Computed properties of Hf4InC2As (P-6m2)

Hf4InC2As was modelled from Hf4SnC2As (P-6m2) by replacing Sn by In.

Structure relaxed by r2SCAN in our DFT code. Relaxed separately: PBEsol (our DFT code).

Computing times, on virtual CPUs of a shared AMD EPYC server
Method | k-points | One run
r2SCAN (our DFT code) | 12×12×3 | 97 s on 1 CPU
PBEsol (our DFT code) | 12×12×3 | 52 s on 1 CPU
rSCAN (GPAW) | 12×12×3 | not given
HSE06 (our DFT code) | 10×10×3 | 67 s on 8 CPUs
One run is the wall time to compute the 8-atom cell from scratch, at fixed geometry with those k-points, plus any analysis of its bands, orbitals and charges, which differs between methods.

The formation energy's elemental references include diamond-cubic C. The resistivity is only the part that phonons cause in a perfect, ordered crystal, by the Boltzmann equation with harmonic phonons and no thermal expansion. In tests, half of 74 compounds measured 1.1 to 2 times r2SCAN's value, or 1.2 to 2.1 times PBEsol's, in part from their defects. A quarter measured more, carbides often several times as much, and a few about a third less than was computed. Spin-orbit coupling is left out, and can matter with Hf: in tests with Ta, W, Re, Ir and Pt, leaving it out put the resistivity 4 to 36% low. The mean over directions is the inverse of the mean conductivity, and is near a polycrystal's value.

The crystal is hexagonal (P-6m2). Its primitive cell in POSCAR format:
Hf4InC2As
1.0
3.3692 0 0
-1.6846 2.9178 0
0 0 13.6196
C As In Hf
2 1 1 4
Direct
0.6667 0.3333 0.2689
0.6667 0.3333 0.7311
0.3333 0.6667 0.5
0 0 0
0 0 0.3602
0 0 0.6398
0.3333 0.6667 0.1807
0.3333 0.6667 0.8193

Property | r2SCAN | PBEsol
Formation energy (eV/atom) | −0.977 | −0.899
Volume per atom (Å³) | 16.74 | 16.36
Resistivity from phonons at 300 K (mean over directions), in μΩ cm | 21.3 | 21.5
Bulk modulus (GPa) | n/a | 153

It has no band gap in r2SCAN, and the states at the Fermi level are mainly Hf d. It has none in HSE06 either. r2SCAN-L in the program VASP has no result, as it failed a test of convergence.

At 0 K, r2SCAN finds no imaginary vibration in a supercell of 256 atoms.